Relaxed structures: SiC2N4

In SiC2N4, one Si atom in 8 was replaced by Be, W or Re. All runs used one cell of 56 atoms, in which the atoms and the lattice relaxed.

Be substituting for Si in SiC2N4 (Pn-3m), 1 in 8, spin-polarized, relaxed in PBEsol:
56
Lattice="-6.6603 6.6465 6.6557 6.6581 6.6439 6.6562 -6.6608 6.6592 -6.6688" pbc="T T T"
C -5.06 5.058 -4.94
N -4.368 4.375 -4.186
N -4.186 8.975 -2.371
C -4.919 8.299 -1.692
N -7.557 12.266 -1.05
N -5.643 7.619 -1.006
N -0.997 5.722 -0.95
Si 0.004 6.642 0.037
Si -6.657 6.689 -0.042
Be -0.034 13.312 0.009
N -7.655 7.7 0.854
N -5.648 12.327 0.916
N -5.731 5.745 0.995
N 0.916 12.373 0.999
N -0.935 7.582 1.065
C -8.358 8.396 1.547
C -4.988 11.63 1.647
C -1.692 8.267 1.711
N -9.07 9.101 2.219
N 2.379 4.282 2.388
N -2.452 8.941 2.362
N -4.331 10.934 2.383
Si -9.984 10.019 3.295
Si -3.36 9.958 3.351
N -2.306 4.249 4.207
N -8.941 10.941 4.242
N -2.317 10.933 4.242
N 2.459 8.979 4.292
N -4.324 15.702 4.349
N -4.31 9.058 4.382
C -1.609 4.931 4.916
C -1.633 11.637 4.943
C 1.73 8.283 4.956
C -8.301 11.653 4.976
C -5.01 14.992 5.042
C -5.026 8.333 5.07
N 1.004 7.583 5.62
N -0.94 12.338 5.641
N -5.721 7.634 5.748
N -5.692 14.285 5.745
N -7.596 18.976 5.672
Si 0.039 6.609 6.59
N -0.961 7.575 7.533
N 5.616 7.597 7.603
N -5.679 12.272 7.606
C -1.658 8.276 8.226
C 4.876 8.27 8.257
C -4.978 11.6 8.324
C 1.6 11.685 8.365
N -2.361 8.977 8.91
N 4.093 8.954 8.917
N 2.267 10.988 9.089
Si -3.257 9.949 9.954
Si 3.276 9.961 9.963
N -2.23 10.889 10.868
C -1.58 11.614 11.619

W substituting for Si in SiC2N4 (Pn-3m), 1 in 8, spin-polarized, relaxed in PBEsol:
{"group": "I-43m", "cell": {"a": 13.461}, "sites": [["C", "8c", 0.1337, 0.1337, 0.8663], ["C", "24g", 0.1211, 0.1211, 0.371], ["N", "8c", 0.0815, 0.0815, 0.9185], ["N", "8c", 0.1857, 0.1857, 0.8143], ["N", "24g", 0.0716, 0.4277, 0.5723], ["N", "24g", 0.1698, 0.1698, 0.3137], ["Si", "6b", 0, 0, 0.5], ["Si", "8c", 0.2422, 0.2422, 0.2422], ["W", "2a", 0, 0, 0]]}

W substituting for Si in SiC2N4 (Pn-3m), 1 in 8, spin-polarized, relaxed in r2SCAN:
{"group": "I-43m", "cell": {"a": 13.413}, "sites": [["C", "8c", 0.1344, 0.1344, 0.8656], ["C", "24g", 0.1207, 0.1207, 0.3707], ["N", "8c", 0.0824, 0.0824, 0.9176], ["N", "8c", 0.1863, 0.1863, 0.8137], ["N", "24g", 0.0715, 0.4276, 0.5724], ["N", "24g", 0.169, 0.169, 0.3128], ["Si", "6b", 0, 0, 0.5], ["Si", "8c", 0.2416, 0.2416, 0.2416], ["W", "2a", 0, 0, 0]]}

Re substituting for Si in SiC2N4 (Pn-3m), 1 in 8, spin-polarized, relaxed in PBEsol:
{"group": "I-43m", "cell": {"a": 13.447}, "sites": [["C", "8c", 0.1325, 0.1325, 0.8675], ["C", "24g", 0.1216, 0.1216, 0.3716], ["N", "8c", 0.0803, 0.0803, 0.9197], ["N", "8c", 0.1846, 0.1846, 0.8154], ["N", "24g", 0.0717, 0.4276, 0.5724], ["N", "24g", 0.1707, 0.1707, 0.3148], ["Re", "2a", 0, 0, 0], ["Si", "6b", 0, 0, 0.5], ["Si", "8c", 0.2433, 0.2433, 0.2433]]}

Re substituting for Si in SiC2N4 (Pn-3m), 1 in 8, spin-polarized, relaxed in r2SCAN:
{"group": "I-43m", "cell": {"a": 13.398}, "sites": [["C", "8c", 0.1331, 0.1331, 0.8669], ["C", "24g", 0.1213, 0.1213, 0.3712], ["N", "8c", 0.0811, 0.0811, 0.9189], ["N", "8c", 0.1852, 0.1852, 0.8148], ["N", "24g", 0.0716, 0.4275, 0.5725], ["N", "24g", 0.17, 0.17, 0.314], ["Re", "2a", 0, 0, 0], ["Si", "6b", 0, 0, 0.5], ["Si", "8c", 0.2427, 0.2427, 0.2427]]}
